Relaxed structures from a DFT study of 3C-SiC (F-43m) with N on 0.926% of the C sites (4.5×10²⁰ cm⁻³); periodic array of neutral dopants, at the undoped r2SCAN lattice

They can include metastable forms, forms that only their symmetry keeps from distorting, and reference structures, such as a clean host or a free molecule. Many lattices were held, and may come from another functional.

A doped cell (107 C, 1 N and 108 Si atoms), relaxed in r2SCAN on the undoped crystal's lattice:
216
Lattice="13.07 0 0 0 13.07 0 0 0 13.07" pbc="T T T"
Si 4.363 0 0
Si 8.711 0 0
Si 13.056 0.014 0.014
Si 2.178 2.185 0
Si 6.536 2.178 0
Si 10.893 2.177 0.003
Si 0 4.359 0
Si 4.356 4.357 0
Si 8.714 4.356 0
Si 2.179 6.533 0
Si 6.534 6.536 0
Si 10.892 6.534 0
Si 0 8.707 0
Si 4.356 8.714 0.003
Si 8.713 8.714 0
Si 2.193 10.877 0.014
Si 6.537 10.891 0
Si 10.885 10.892 0
C 1.093 1.075 1.075
C 5.444 1.088 1.088
C 9.805 1.087 1.087
C 3.266 3.266 1.088
C 7.624 3.266 1.088
C 11.983 3.265 1.087
C 1.089 5.446 1.089
C 5.445 5.446 1.088
C 9.804 5.446 1.088
C 3.266 7.626 1.087
C 7.624 7.625 1.088
C 11.982 7.626 1.088
C 1.085 9.816 1.075
C 5.444 9.804 1.087
C 9.804 9.804 1.088
C 3.254 11.985 1.075
C 7.624 11.981 1.089
C 11.995 11.977 1.075
Si 2.178 0 2.185
Si 6.536 0 2.178
Si 10.893 0.003 2.177
Si 4.357 2.179 2.179
Si 8.713 2.178 2.178
Si 13.067 2.177 2.177
Si 2.178 4.357 2.178
Si 6.535 4.357 2.178
Si 10.892 4.357 2.178
Si 0 6.534 2.178
Si 4.357 6.535 2.178
Si 8.713 6.535 2.178
Si 2.182 8.714 2.177
Si 6.535 8.713 2.178
Si 10.891 8.713 2.179
Si 0 10.892 2.185
Si 4.356 10.888 2.177
Si 8.713 10.892 2.178
C 3.266 1.088 3.266
C 7.624 1.088 3.266
C 11.983 1.087 3.265
C 1.09 3.263 3.263
C 5.445 3.267 3.267
C 9.803 3.267 3.267
C 3.267 5.446 3.266
C 7.624 5.446 3.267
C 11.982 5.446 3.266
C 1.088 7.629 3.263
C 5.445 7.625 3.267
C 9.803 7.625 3.267
C 3.266 9.804 3.265
C 7.624 9.803 3.266
C 11.982 9.804 3.266
C 1.089 11.981 3.268
C 5.441 11.982 3.263
C 9.807 11.98 3.263
Si 0 0 4.359
Si 4.356 0 4.357
Si 8.714 0 4.356
Si 2.178 2.178 4.357
Si 6.535 2.178 4.357
Si 10.892 2.178 4.357
Si 0 4.356 4.356
Si 4.357 4.357 4.357
Si 8.713 4.357 4.357
Si 2.179 6.536 4.356
Si 6.535 6.535 4.357
Si 10.892 6.535 4.357
Si 0 8.714 4.357
Si 4.357 8.713 4.357
Si 8.713 8.713 4.357
Si 2.179 10.891 4.359
Si 6.534 10.891 4.356
Si 10.892 10.892 4.357
C 1.089 1.089 5.446
C 5.445 1.088 5.446
C 9.804 1.088 5.446
C 3.267 3.266 5.446
C 7.624 3.267 5.446
C 11.982 3.266 5.446
C 1.089 5.446 5.446
C 5.445 5.446 5.446
C 9.803 5.446 5.446
C 3.267 7.625 5.446
C 7.624 7.625 5.446
C 11.982 7.625 5.446
C 1.089 9.803 5.446
C 5.445 9.803 5.446
C 9.804 9.803 5.446
C 3.267 11.981 5.446
C 7.624 11.981 5.446
C 11.981 11.981 5.446
Si 2.179 0 6.533
Si 6.534 0 6.536
Si 10.892 0 6.534
Si 0 2.178 6.534
Si 4.357 2.178 6.535
Si 8.713 2.178 6.535
Si 2.179 4.356 6.536
Si 6.535 4.357 6.535
Si 10.892 4.357 6.535
Si 0 6.536 6.536
Si 4.357 6.535 6.535
Si 8.713 6.535 6.535
Si 2.178 8.714 6.534
Si 6.535 8.713 6.535
Si 10.892 8.713 6.535
Si 0 10.891 6.533
Si 4.356 10.892 6.534
Si 8.714 10.891 6.536
C 3.266 1.087 7.626
C 7.624 1.088 7.625
C 11.982 1.088 7.626
C 1.088 3.263 7.629
C 5.445 3.267 7.625
C 9.803 3.267 7.625
C 3.267 5.446 7.625
C 7.624 5.446 7.625
C 11.982 5.446 7.625
C 1.09 7.629 7.629
C 5.445 7.625 7.625
C 9.803 7.625 7.625
C 3.266 9.804 7.626
C 7.624 9.803 7.625
C 11.983 9.804 7.626
C 1.089 11.981 7.624
C 5.441 11.98 7.629
C 9.807 11.982 7.629
Si 0 0 8.707
Si 4.356 0.003 8.714
Si 8.713 0 8.714
Si 2.182 2.177 8.714
Si 6.535 2.178 8.713
Si 10.891 2.179 8.713
Si 0 4.357 8.714
Si 4.357 4.357 8.713
Si 8.713 4.357 8.713
Si 2.178 6.534 8.714
Si 6.535 6.535 8.713
Si 10.892 6.535 8.713
Si 4.357 8.713 8.713
Si 8.713 8.713 8.713
Si 13.067 8.714 8.714
Si 2.178 10.892 8.707
Si 6.536 10.892 8.714
Si 10.893 10.888 8.714
C 1.085 1.075 9.816
C 5.444 1.087 9.804
C 9.804 1.088 9.804
C 3.266 3.265 9.804
C 7.624 3.266 9.803
C 11.982 3.266 9.804
C 1.089 5.446 9.803
C 5.445 5.446 9.803
C 9.804 5.446 9.803
C 3.266 7.626 9.804
C 7.624 7.625 9.803
C 11.983 7.626 9.804
C 1.093 9.816 9.816
C 5.444 9.804 9.804
C 9.805 9.804 9.804
C 3.254 11.977 9.816
C 7.624 11.981 9.803
C 11.995 11.985 9.816
Si 2.193 0.014 10.877
Si 6.537 0 10.891
Si 10.885 0 10.892
Si 0 2.185 10.892
Si 4.356 2.177 10.888
Si 8.713 2.178 10.892
Si 2.179 4.359 10.891
Si 6.534 4.356 10.891
Si 10.892 4.357 10.892
Si 0 6.533 10.891
Si 4.356 6.534 10.892
Si 8.714 6.536 10.891
Si 2.178 8.707 10.892
Si 6.536 8.714 10.892
Si 10.893 8.714 10.888
Si 4.363 10.892 10.892
Si 8.711 10.891 10.891
Si 13.056 10.877 10.877
C 3.254 1.075 11.985
C 7.624 1.089 11.981
C 11.995 1.075 11.977
C 1.089 3.268 11.981
C 5.441 3.263 11.982
C 9.807 3.263 11.98
C 3.267 5.446 11.981
C 7.624 5.446 11.981
C 11.981 5.446 11.981
C 1.089 7.624 11.981
C 5.441 7.629 11.98
C 9.807 7.629 11.982
C 3.254 9.816 11.977
C 7.624 9.803 11.981
C 11.995 9.816 11.985
N 1.089 11.981 11.981
C 5.446 11.981 11.981
C 9.802 11.981 11.981
